Relaxed structures: Tm

The outermost plane of Tm on both faces of a (001) film of Tm was replaced by Y, Zr or La. The film has 3 atoms in its cell. They relaxed, at the in-plane lattice that an earlier step gave it.

A (001) film of Tm, about 8 Å thick, spin-polarized, relaxed in PBEsol (doubtful):
3
Lattice="3.545 0 0 0 3.545 0 0 0 18.0131" pbc="T T F"
Tm 1.772 1.772 6.491
Tm 0 0 9.007
Tm 1.772 1.772 11.522

A (001) film of Tm, about 8 Å thick, with Y for the outermost Tm, spin-polarized, relaxed in PBEsol:
3
Lattice="3.545 0 0 0 3.545 0 0 0 18.0246" pbc="T T F"
Y 1.772 1.772 6.723
Tm 0 0 9.012
Y 1.772 1.772 11.302

A (001) film of Tm, about 8 Å thick, with Y for the outermost Tm, spin-polarized, relaxed in r2SCAN (doubtful):
3
Lattice="3.545 0 0 0 3.545 0 0 0 18.0246" pbc="T T F"
Y 1.772 1.772 6.506
Tm 0 0 9.012
Y 1.772 1.772 11.518

A (001) film of Tm, about 8 Å thick, with Zr for the outermost Tm, spin-polarized, relaxed in PBEsol:
3
Lattice="3.545 0 0 0 3.545 0 0 0 18.0246" pbc="T T F"
Zr 1.772 1.772 7.238
Tm 0 0 9.012
Zr 1.772 1.772 10.787

A (001) film of Tm, about 8 Å thick, with Zr for the outermost Tm, spin-polarized, relaxed in r2SCAN (doubtful):
3
Lattice="3.545 0 0 0 3.545 0 0 0 18.0246" pbc="T T F"
Zr 1.772 1.772 7.049
Tm 0 0 9.012
Zr 1.772 1.772 10.975

A (001) film of Tm, about 8 Å thick, with La for the outermost Tm, spin-polarized, relaxed in PBEsol:
3
Lattice="3.545 0 0 0 3.545 0 0 0 18.0246" pbc="T T F"
La 1.772 1.772 6.603
Tm 0 0 9.012
La 1.772 1.772 11.422
